Relaxed structures: HfIrRhSn

The amount of Fe in HfIrRhSn was varied, by putting it in place of one Ir atom in cells of 32 and 20 atoms. In each cell the atoms and the lattice relaxed.

HfIrRhSn (I-4m2), relaxed in PBEsol (our DFT code):
{"group": "I-4m2", "cell": {"a": 4.197, "c": 7.508}, "sites": [["Hf", "2a", 0, 0, 0], ["Ir", "2c", 0, 0.5, 0.25], ["Rh", "2d", 0, 0.5, 0.75], ["Sn", "2b", 0, 0, 0.5]]}

HfIrRhSn (I-4m2), relaxed in vdW-DF3-opt1 (Quantum ESPRESSO):
{"group": "I-4m2", "cell": {"a": 4.209, "c": 7.514}, "sites": [["Hf", "2a", 0, 0, 0], ["Ir", "2c", 0, 0.5, 0.25], ["Rh", "2d", 0, 0.5, 0.75], ["Sn", "2b", 0, 0, 0.5]]}

HfIrRhSn (I-4m2), relaxed in r2SCAN+SOC (our DFT code):
{"group": "I-4m2", "cell": {"a": 4.224, "c": 7.52}, "sites": [["Hf", "2a", 0, 0, 0], ["Ir", "2c", 0, 0.5, 0.25], ["Rh", "2d", 0, 0.5, 0.75], ["Sn", "2b", 0, 0, 0.5]]}

HfIrRhSn (I-4m2), relaxed in HSE06 (our DFT code):
{"group": "I-4m2", "cell": {"a": 4.222, "c": 7.482}, "sites": [["Hf", "2a", 0, 0, 0], ["Ir", "2c", 0, 0.5, 0.25], ["Rh", "2d", 0, 0.5, 0.75], ["Sn", "2b", 0, 0, 0.5]]}

Fe substituting for Ir in HfIrRhSn (I-4m2), 12.5% Fe, relaxed in r2SCAN (our DFT code):
{"group": "I-4m2", "cell": {"a": 8.457, "c": 14.919}, "sites": [["Fe", "2d", 0, 0.5, 0.75], ["Hf", "8i", 0, 0.2488, 0.3761], ["Hf", "8i", 0, 0.2512, 0.8733], ["Ir", "2c", 0, 0.5, 0.25], ["Ir", "4e", 0, 0, 0.2499], ["Ir", "8g", 0.2495, 0.2495, 0.5], ["Rh", "2a", 0, 0, 0], ["Rh", "2b", 0, 0, 0.5], ["Rh", "4f", 0, 0.5, 0.5012], ["Rh", "8h", 0.2494, 0.2506, 0.25], ["Sn", "8i", 0, 0.2505, 0.1245], ["Sn", "8i", 0, 0.255, 0.6293]]}

Fe substituting for Ir in HfIrRhSn (I-4m2), 12.5% Fe, relaxed in PBEsol (our DFT code):
{"group": "I-4m2", "cell": {"a": 8.4, "c": 14.893}, "sites": [["Fe", "2d", 0, 0.5, 0.75], ["Hf", "8i", 0, 0.2487, 0.3761], ["Hf", "8i", 0, 0.2515, 0.8731], ["Ir", "2c", 0, 0.5, 0.25], ["Ir", "4e", 0, 0, 0.2499], ["Ir", "8g", 0.2495, 0.2495, 0.5], ["Rh", "2a", 0, 0, 0], ["Rh", "2b", 0, 0, 0.5], ["Rh", "4f", 0, 0.5, 0.5007], ["Rh", "8h", 0.249, 0.251, 0.25], ["Sn", "8i", 0, 0.2503, 0.1244], ["Sn", "8i", 0, 0.2551, 0.6293]]}

Fe substituting for Ir in HfIrRhSn (I-4m2), 12.5% Fe, relaxed in vdW-DF3-opt1 (Quantum ESPRESSO):
{"group": "I-4m2", "cell": {"a": 8.423, "c": 14.904}, "sites": [["Fe", "2d", 0, 0.5, 0.75], ["Hf", "8i", 0, 0.2486, 0.3761], ["Hf", "8i", 0, 0.2515, 0.8731], ["Ir", "2c", 0, 0.5, 0.25], ["Ir", "4e", 0, 0, 0.2499], ["Ir", "8g", 0.2494, 0.2494, 0.5], ["Rh", "2a", 0, 0, 0], ["Rh", "2b", 0, 0, 0.5], ["Rh", "4f", 0, 0.5, 0.5007], ["Rh", "8h", 0.2492, 0.2508, 0.25], ["Sn", "8i", 0, 0.2503, 0.1244], ["Sn", "8i", 0, 0.2554, 0.6295]]}

Fe substituting for Ir in HfIrRhSn (I-4m2), 12.5% Fe, relaxed in r2SCAN+SOC (our DFT code):
{"group": "I-4m2", "cell": {"a": 8.453, "c": 14.918}, "sites": [["Fe", "2d", 0, 0.5, 0.75], ["Hf", "8i", 0, 0.2488, 0.3761], ["Hf", "8i", 0, 0.2511, 0.8733], ["Ir", "2c", 0, 0.5, 0.25], ["Ir", "4e", 0, 0, 0.2499], ["Ir", "8g", 0.2496, 0.2496, 0.5], ["Rh", "2a", 0, 0, 0], ["Rh", "2b", 0, 0, 0.5], ["Rh", "4f", 0, 0.5, 0.5013], ["Rh", "8h", 0.2495, 0.2505, 0.25], ["Sn", "8i", 0, 0.2506, 0.1246], ["Sn", "8i", 0, 0.255, 0.6293]]}

Fe substituting for Ir in HfIrRhSn (I-4m2), 12.5% Fe, relaxed in HSE06 (our DFT code):
{"group": "I-4m2", "cell": {"a": 8.456, "c": 14.828}, "sites": [["Fe", "2d", 0, 0.5, 0.75], ["Hf", "8i", 0, 0.2492, 0.3761], ["Hf", "8i", 0, 0.2514, 0.8731], ["Ir", "2c", 0, 0.5, 0.25], ["Ir", "4e", 0, 0, 0.25], ["Ir", "8g", 0.2498, 0.2498, 0.5], ["Rh", "2a", 0, 0, 0], ["Rh", "2b", 0, 0, 0.5], ["Rh", "4f", 0, 0.5, 0.5017], ["Rh", "8h", 0.2494, 0.2506, 0.25], ["Sn", "8i", 0, 0.2504, 0.1247], ["Sn", "8i", 0, 0.2545, 0.6292]]}

Fe substituting for Ir in HfIrRhSn (I-4m2), 20% Fe, relaxed in r2SCAN (our DFT code):
{"group": "I-4", "cell": {"a": 9.467, "c": 7.405}, "sites": [["Fe", "2c", 0, 0.5, 0.25], ["Hf", "2b", 0, 0, 0.5], ["Hf", "8g", 0.0998, 0.301, 0.0051], ["Ir", "8g", 0.0993, 0.7982, 0.75], ["Rh", "2d", 0, 0.5, 0.75], ["Rh", "8g", 0.1023, 0.8023, 0.2514], ["Sn", "2a", 0, 0, 0], ["Sn", "8g", 0.0982, 0.304, 0.4899]]}

Fe substituting for Ir in HfIrRhSn (I-4m2), 20% Fe, relaxed in PBEsol (our DFT code):
{"group": "I-4", "cell": {"a": 9.404, "c": 7.391}, "sites": [["Fe", "2b", 0, 0, 0.5], ["Hf", "2d", 0, 0.5, 0.75], ["Hf", "8g", 0.0997, 0.8013, 0.256], ["Ir", "8g", 0.099, 0.2977, 0], ["Rh", "2a", 0, 0, 0], ["Rh", "8g", 0.1027, 0.303, 0.5013], ["Sn", "2c", 0, 0.5, 0.25], ["Sn", "8g", 0.0983, 0.804, 0.7395]]}

Fe substituting for Ir in HfIrRhSn (I-4m2), 20% Fe, relaxed in vdW-DF3-opt1 (Quantum ESPRESSO):
{"group": "I-4", "cell": {"a": 9.426, "c": 7.401}, "sites": [["Fe", "2b", 0, 0, 0.5], ["Hf", "2d", 0, 0.5, 0.75], ["Hf", "8g", 0.0998, 0.8012, 0.2561], ["Ir", "8g", 0.0989, 0.2977, 0], ["Rh", "2a", 0, 0, 0], ["Rh", "8g", 0.1026, 0.3028, 0.5015], ["Sn", "2c", 0, 0.5, 0.25], ["Sn", "8g", 0.0981, 0.8043, 0.7392]]}

Fe substituting for Ir in HfIrRhSn (I-4m2), 20% Fe, relaxed in r2SCAN+SOC (our DFT code):
{"group": "I-4", "cell": {"a": 9.462, "c": 7.406}, "sites": [["Fe", "2b", 0, 0, 0.5], ["Hf", "2d", 0, 0.5, 0.75], ["Hf", "8g", 0.0998, 0.801, 0.2551], ["Ir", "8g", 0.0993, 0.2982, 0], ["Rh", "2a", 0, 0, 0], ["Rh", "8g", 0.1023, 0.3022, 0.5014], ["Sn", "2c", 0, 0.5, 0.25], ["Sn", "8g", 0.0982, 0.8041, 0.74]]}

Fe substituting for Ir in HfIrRhSn (I-4m2), 20% Fe, relaxed in HSE06 (our DFT code):
{"group": "I-4", "cell": {"a": 9.466, "c": 7.361}, "sites": [["Fe", "2b", 0, 0, 0.5], ["Hf", "2d", 0, 0.5, 0.75], ["Hf", "8g", 0.0996, 0.8013, 0.2551], ["Ir", "8g", 0.0998, 0.2986, 0.0001], ["Rh", "2a", 0, 0, 0], ["Rh", "8g", 0.1022, 0.3023, 0.5011], ["Sn", "2c", 0, 0.5, 0.25], ["Sn", "8g", 0.0984, 0.8037, 0.7406]]}
